KBrF2 (P63/mmc)

KBrF2 was modelled from RbBrF2 (P63/mmc) by replacing Rb by K.

Method
Structure relaxed by r2SCAN in our DFT code. Relaxed separately: the hybrid HSE06 (our DFT code), PBEsol (VASP) and the hybrid PBE0-1/3+SOC (our DFT code).

Computing times, on virtual CPUs of a shared AMD EPYC server
Method | k-points | One run
r2SCAN (our DFT code) | 6×6×2 | 19 s on 1 CPU
PBEsol (VASP) | 6×6×2 | not given
rSCAN (Quantum ESPRESSO) | 6×6×2 | not given
HSE06 (our DFT code) | 5×5×2 | 42 s on 1 CPU
PBE0-1/3+SOC (our DFT code) | 5×5×2 | 2.1 min on 4 CPUs
One run is the wall time to compute the 8-atom cell from scratch, at fixed geometry with those k-points, plus any analysis of its bands, orbitals and charges, which differs between methods. Semilocal runs correct the energies, forces and stresses of HSE06 (our DFT code) and PBE0-1/3+SOC (our DFT code) for a coarse k-mesh, and a single run's time leaves them out.

The formation energy's elemental references include the Br2 molecule. PBE0-1/3 is a global hybrid on PBE, with a third of exact exchange in place of PBE0's quarter. PBE0-1/3 typically makes a semiconductor's gap 1.1 eV too wide. The HSE06 k-mesh is coarse, which can put its gap about 0.05 eV off.

Structure
Hexagonal, P63/mmc (No. 194), with a = 4.322 Å, c = 11.804 Å
F 4f (1/3, 2/3, 0.0822)
Br 2c (1/3, 2/3, 1/4)
K 2a (0, 0, 0)

K has 6 F at 2.68 Å.

Stability
At 0 K, r2SCAN finds it unstable, with imaginary vibration at the zone centre (down to 27i cm⁻¹), though local-orbital BLYP in the program SIESTA finds no imaginary vibration at the zone centre.

Properties
Property | Method and value
Band gap (eV) | r2SCAN gives 3.11, HSE06 gives 4.35, PBEsol gives 2.55, PBE0-1/3+SOC gives 5.80
Formation energy (eV/atom) | r2SCAN gives −1.917, HSE06 gives −1.815, PBEsol gives −1.845
Volume per atom (Å³) | r2SCAN gives 23.87, HSE06 gives 24.63, PBEsol gives 23.82, PBE0-1/3+SOC gives 24.34
Mean static permittivity | r2SCAN gives 5.2, PBEsol gives 5.3
Harmonic-mean electron mass (m_e) | r2SCAN gives 1.085, HSE06 gives 0.930, PBEsol gives 1.044
Harmonic-mean hole mass (m_e) | r2SCAN gives 2.27, HSE06 gives 2.28, PBEsol gives 2.15

In r2SCAN the gap is direct; the valence edge is mainly Br p and F p; the conduction edge is mainly Br p, F p and K s. LDA in our DFT code disagrees on the volume per atom, giving 21.66 Å³.